Relaxed structures: Ti4FeRh

Films of Ti4FeRh with (101) faces were cut to different thicknesses. Each has the bulk's composition, and bare surfaces. The in-plane lattice was held at the bulk's, and all atoms relaxed.

The (101) surface of Ti4FeRh (P4/mmm), 5.7 Å film, relaxed in r2SCAN:
12
Lattice="10.1172 0 0 0 3.0158 0 0 0 17.8577" pbc="T T F"
Ti 0.404 1.508 6.508
Ti 6.079 0 6.666
Fe 9.254 0 7.556
Rh 4.411 1.508 7.643
Ti 2.156 0 8.287
Ti 7.339 1.508 8.521
Ti 0.055 1.508 9.337
Ti 5.238 0 9.57
Rh 2.983 1.508 10.215
Fe 8.257 0 10.301
Ti 1.315 0 11.192
Ti 6.99 1.508 11.35

The (101) surface of Ti4FeRh (P4/mmm), 5.7 Å film, relaxed in PBEsol:
12
Lattice="9.9995 0 0 0 2.9952 0 0 0 17.8577" pbc="T T F"
Ti 0.388 1.498 6.533
Ti 6.016 0 6.669
Fe 9.152 0 7.587
Rh 4.341 1.498 7.647
Ti 2.125 0 8.293
Ti 7.241 1.498 8.497
Ti 0.067 1.498 9.361
Ti 5.183 0 9.565
Rh 2.967 1.498 10.211
Fe 8.155 0 10.271
Ti 1.292 0 11.189
Ti 6.92 1.498 11.325

The (101) surface of Ti4FeRh (P4/mmm), 8.6 Å film, relaxed in r2SCAN:
18
Lattice="10.1172 0 0 0 3.0158 0 0 0 20.7154" pbc="T T F"
Ti 6.243 0 6.599
Ti 0.575 1.508 6.581
Rh 4.441 1.508 7.442
Fe 9.327 0 7.608
Ti 2.223 0 8.335
Ti 7.411 1.508 8.549
Ti 5.19 0 9.343
Ti 0.102 1.508 9.355
Fe 8.302 0 10.358
Rh 3.243 1.508 10.358
Ti 1.297 0 11.372
Ti 6.385 1.508 11.361
Ti 9.192 1.508 12.167
Ti 4.263 0 12.381
Fe 7.277 0 13.107
Rh 2.045 1.508 13.274
Ti 0.243 0 14.117
Ti 5.911 1.508 14.134

The (101) surface of Ti4FeRh (P4/mmm), 8.6 Å film, relaxed in PBEsol:
18
Lattice="9.9995 0 0 0 2.9952 0 0 0 20.7154" pbc="T T F"
Ti 6.232 0 6.625
Ti 0.564 1.498 6.599
Rh 4.398 1.498 7.455
Fe 9.227 0 7.629
Ti 2.21 0 8.328
Ti 7.327 1.498 8.571
Ti 5.131 0 9.353
Ti 0.121 1.498 9.362
Fe 8.205 0 10.358
Rh 3.205 1.498 10.358
Ti 1.28 0 11.363
Ti 6.29 1.498 11.353
Ti 9.084 1.498 12.145
Ti 4.201 0 12.388
Fe 7.184 0 13.086
Rh 2.013 1.498 13.26
Ti 0.178 0 14.09
Ti 5.847 1.498 14.117

The (101) surface of Ti4FeRh (P4/mmm), 11.4 Å film, relaxed in r2SCAN:
24
Lattice="10.1172 0 0 0 3.0158 0 0 0 23.573" pbc="T T F"
Ti 6.293 0 6.601
Ti 0.479 1.508 6.556
Rh 4.482 1.508 7.43
Fe 9.281 0 7.618
Ti 2.21 0 8.27
Ti 7.424 1.508 8.56
Ti 5.214 0 9.344
Ti 0.106 1.508 9.365
Rh 3.211 1.508 10.271
Fe 8.323 0 10.389
Ti 1.318 0 11.349
Ti 6.45 1.508 11.384
Ti 4.26 0 12.224
Ti 9.246 1.508 12.189
Fe 7.373 0 13.184
Rh 2.368 1.508 13.302
Ti 0.365 0 14.229
Ti 5.472 1.508 14.208
Ti 8.272 1.508 15.013
Ti 3.369 0 15.303
Fe 6.415 0 15.955
Rh 1.096 1.508 16.143
Ti 9.403 0 16.972
Ti 5.099 1.508 17.017

The (101) surface of Ti4FeRh (P4/mmm), 11.4 Å film, relaxed in PBEsol:
24
Lattice="9.9995 0 0 0 2.9952 0 0 0 23.573" pbc="T T F"
Ti 6.284 0 6.638
Ti 0.467 1.498 6.582
Rh 4.439 1.498 7.463
Fe 9.187 0 7.65
Ti 2.198 0 8.273
Ti 7.344 1.498 8.591
Ti 5.164 0 9.363
Ti 0.13 1.498 9.381
Rh 3.182 1.498 10.278
Fe 8.24 0 10.407
Ti 1.305 0 11.343
Ti 6.369 1.498 11.389
Ti 4.209 0 12.23
Ti 9.144 1.498 12.184
Fe 7.273 0 13.166
Rh 2.332 1.498 13.295
Ti 0.35 0 14.21
Ti 5.383 1.498 14.192
Ti 8.169 1.498 14.982
Ti 3.316 0 15.3
Fe 6.326 0 15.923
Rh 1.074 1.498 16.11
Ti 9.229 0 16.935
Ti 5.047 1.498 16.991
